HfCoNiSi2 (I-4m2)

The starting structure is that of Co2HfSi2 (I4/mmm), with 1/2 of the Co replaced by Ni in one ordered arrangement.

Method
We optimised the atoms and lattice with plane-wave PBEsol in VASP, keeping the symmetry. We then ran r2SCAN (VASP) and LDA (Quantum ESPRESSO) on the result. For comparison we relaxed it with the machine-learned potential SevenNet-0.

Computing times, on virtual CPUs of a shared server
Method | k-points | One run
PBEsol (VASP) | 11×11×11 | not given
LDA (Quantum ESPRESSO) | 11×11×11 | 8 min on 4 CPUs
r2SCAN (VASP) | 11×11×11 | not given
SevenNet-0 | n/a | under 1 s on 1 CPU
One run is the wall time to compute the 5-atom cell from scratch, at fixed geometry with those k-points, plus any analysis of its bands, orbitals and charges, which differs between methods.

The density of states is a broadened average over interpolated bands, and can be 20% or more from the value at the Fermi level itself. The spins were started parallel, and another order may lie lower.

Structure
The crystal is tetragonal (I-4m2). Its primitive cell in extended XYZ format, in Å:
5
Lattice="-1.8442 1.8442 4.8151 1.8442 -1.8442 4.8151 1.8442 1.8442 -4.8151" pbc="T T T"
Si 0 0 3.667
Si 0 0 5.963
Co 1.844 0 2.408
Ni 0 1.844 2.408
Hf 0 0 0

Properties
Property | Method and value
Formation energy (eV/atom) | PBEsol gives −0.814, SevenNet-0 gives −0.786
Spin moment per atom (μB) | PBEsol gives 0.09, r2SCAN gives 0.22, LDA gives 0.00
Volume per atom (Å³) | PBEsol gives 13.10, SevenNet-0 gives 13.52
Bulk modulus (GPa) | SevenNet-0 gives 174
Density of states at E_F (states/eV per atom) | PBEsol gives 0.72, r2SCAN gives 0.41, LDA gives 0.80

It has no band gap in PBEsol, and the states at the Fermi level are mainly Co d and Ni d.

Stability
At 0 K, SevenNet-0 finds no imaginary vibration in a supercell of 40 atoms.